Computed properties of Mn2Co4InAl (R-3m)

Mn2Co4InAl was derived from Fe2Co4InAl (R-3m; itself made from Co2FeAl by substitution) by replacing Fe by Mn.

VASP relaxed the cell in PBE, with PBE PAW potentials (Al, Mn_pv, Co, In_d), a 500 eV cutoff, Gaussian smearing of 0.1 eV. A copy was also relaxed with the machine-learned potential MACE-MPA-0.

Computing times, on virtual CPUs of a shared server
Method | k-points | One run
PBE (VASP) | 11×11×11 | 3.2 min on 8 CPUs
MACE-MPA-0 | n/a | under 1 s on 1 CPU
One run is the wall time to compute the 8-atom cell from scratch, at fixed geometry with those k-points, plus any analysis of its bands, orbitals and charges, which differs between methods.

The density of states is a broadened average over interpolated bands, and can be 20% or more from the value at the Fermi level itself. The formation energy's elemental references include antiferromagnetic fcc Mn. The spins were started parallel, and another order may lie lower.

{"space_group": "R-3m (No. 166, hexagonal axes)", "abc_angstrom": [4.118, 4.118, 20.346], "angles": [90, 90, 120], "sites": [["Al", "3b", 0, 0, 0.5], ["Mn", "6c", 0, 0, 0.2476], ["Co", "6c", 0, 0, 0.3808], ["Co", "6c", 0, 0, 0.1286], ["In", "3a", 0, 0, 0]]}

Property | PBE | MACE-MPA-0
Formation energy (eV/atom) | −0.143 | −0.155
Spin moment per atom (μB) | 1.04 | n/a
Volume per atom (Å³) | 12.45 | 12.62
Bulk modulus (GPa) | n/a | 157
Density of states at E_F (states/eV per atom) | 0.68 | n/a

It has no band gap in PBE, and the states at the Fermi level are mainly Co d and Mn d.

At 0 K, MACE-MPA-0 finds no imaginary vibration in a supercell of 32 atoms.